Zn2V2Se3S3 (Pm)

This crystal was modelled from CoVS3 (P21/m) by making a 1 + 1 superlattice of S and Se (010) planes (on the ordered crystal's own axes), then replacing Co by Zn.

Method
VASP relaxed the cell in r2SCAN, with PBE PAW potentials (S, V_sv, Zn, Se), a 500 eV cutoff, Gaussian smearing of 0.1 eV. A copy was also relaxed with PBEsol (VASP).

Computing times, on virtual CPUs of a shared Intel Xeon server
Method | k-points | One run
r2SCAN (VASP) | 10×5×4 | not given
r2SCAN (GPAW) | 10×5×4 | 13 min on 8 CPUs
PBEsol (VASP) | 10×5×4 | not given
LAK (VASP) | 10×5×4 | not given
HSE06 (VASP) | 5×3×2 | not given
PBEsol+DMFT (w2dynamics) | 10×6×4 | not given
One run is the wall time to compute the 10-atom cell from scratch, at fixed geometry with those k-points, plus any analysis of its bands, orbitals and charges, which differs between methods. DMFT's k-points and times are for primitive cells, which can have fewer atoms, and one run covers its bands and all the iterations of its loop.

An atom moved by 1.2 Å as the cell relaxed, so its bonds may not be those that it was built with. The cell's proportions changed by 24% as it relaxed. r2SCAN tends to overstate a metal's moments. The formation energy's elemental references include the S8 molecule. The density of states is a broadened average over interpolated bands, and can be 20% or more from the value at the Fermi level itself. Bulk Zn2V2Se3S3 was computed with parallel spins. At its relaxed geometry under PBEsol, one antiparallel start ends about 15 meV per magnetic atom higher, and no other order was tried. That test may not hold for r2SCAN, which finds much larger moments.

Structure
The crystal is monoclinic (Pm). Its primitive cell in extended XYZ format, in Å:
10
Lattice="0 0 -3.5819 1.153 -6.4946 0 -8.7088 -0.8203 0" pbc="T T T"
Se -7.733 -5.674 -2.686
Se -5.794 -0.803 -2.686
Se -2.436 -2.87 -2.686
S 0.16 -1.43 -0.895
S -1.519 -6.406 -0.895
S -5.101 -4.495 -0.895
V -1.28 -0.55 -2.686
V -6.338 -6.79 -0.895
Zn -4.992 -3.055 -2.686
Zn -2.746 -4.501 -0.895

Properties
Formation energy (eV/atom): r2SCAN gives −0.799, PBEsol gives −0.650
Spin moment per atom (μB): r2SCAN gives 0.21, PBEsol gives 0.15
Volume per atom (Å³): r2SCAN gives 20.60, PBEsol gives 18.77
Density of states at E_F (states/eV per atom): r2SCAN gives 0.43, PBEsol gives 0.45

It has no band gap in r2SCAN, and the states at the Fermi level are mainly V d. Dynamical mean-field theory (PBEsol+DMFT in w2dynamics; U = 4.9 eV and J = 0.64 eV on V d; a static U of 3 eV on S p and 3 eV on Se p) describes the paramagnet at 600 K. Such results depend on U and J, and some true Mott insulators stay metals. The paramagnet is a metal whose quasiparticles are damped, so its mass enhancement is rough. It has a mass enhancement of 2.4 and unscreened d moments of up to 1.4 μB.

Stability
At 0 K, the machine-learned potential MACE-MPA-0 finds a vibration that is very soft or unstable.